Relaxed structures: Li3NbO4

In Li3NbO4, every Li atom was replaced by K or Rb. Each began in the structure of Li3NbO4, and the atoms and the lattice relaxed within its symmetry.

Li3NbO4 (I4/mmm), relaxed in optB88-vdW (SIESTA):
{"group": "I4/mmm", "cell": {"a": 4.141, "c": 8.518}, "sites": [["Li", "2a", 0, 0, 0], ["Li", "4d", 0, 0.5, 0.25], ["Nb", "2b", 0, 0, 0.5], ["O", "4c", 0, 0.5, 0], ["O", "4e", 0, 0, 0.2735]]}

K3NbO4 (I4/mmm), unstable to distortion according to a learned potential, relaxed in r2SCAN (VASP):
{"group": "I4/mmm", "cell": {"a": 4.69, "c": 11.745}, "sites": [["K", "2a", 0, 0, 0], ["K", "4d", 0, 0.5, 0.25], ["Nb", "2b", 0, 0, 0.5], ["O", "4c", 0, 0.5, 0], ["O", "4e", 0, 0, 0.3407]]}

K3NbO4 (I4/mmm), unstable to distortion according to a learned potential, relaxed in HSE06 (VASP):
{"group": "I4/mmm", "cell": {"a": 4.674, "c": 11.873}, "sites": [["K", "2a", 0, 0, 0], ["K", "4d", 0, 0.5, 0.25], ["Nb", "2b", 0, 0, 0.5], ["O", "4c", 0, 0.5, 0], ["O", "4e", 0, 0, 0.3436]]}

K3NbO4 (I4/mmm), unstable to distortion according to a learned potential, relaxed in optB88-vdW (SIESTA):
{"group": "I4/mmm", "cell": {"a": 4.72, "c": 11.623}, "sites": [["K", "2a", 0, 0, 0], ["K", "4d", 0, 0.5, 0.25], ["Nb", "2b", 0, 0, 0.5], ["O", "4c", 0, 0.5, 0], ["O", "4e", 0, 0, 0.3373]]}

Rb3NbO4 (I4/mmm), unstable to distortion according to a learned potential, relaxed in r2SCAN (VASP):
{"group": "I4/mmm", "cell": {"a": 4.909, "c": 12.23}, "sites": [["Nb", "2b", 0, 0, 0.5], ["O", "4c", 0, 0.5, 0], ["O", "4e", 0, 0, 0.3476], ["Rb", "2a", 0, 0, 0], ["Rb", "4d", 0, 0.5, 0.25]]}

Rb3NbO4 (I4/mmm), unstable to distortion according to a learned potential, relaxed in HSE06 (VASP):
{"group": "I4/mmm", "cell": {"a": 4.895, "c": 12.298}, "sites": [["Nb", "2b", 0, 0, 0.5], ["O", "4c", 0, 0.5, 0], ["O", "4e", 0, 0, 0.3498], ["Rb", "2a", 0, 0, 0], ["Rb", "4d", 0, 0.5, 0.25]]}

Rb3NbO4 (I4/mmm), unstable to distortion according to a learned potential, relaxed in optB88-vdW (SIESTA):
{"group": "I4/mmm", "cell": {"a": 4.944, "c": 12.112}, "sites": [["Nb", "2b", 0, 0, 0.5], ["O", "4c", 0, 0.5, 0], ["O", "4e", 0, 0, 0.3445], ["Rb", "2a", 0, 0, 0], ["Rb", "4d", 0, 0.5, 0.25]]}
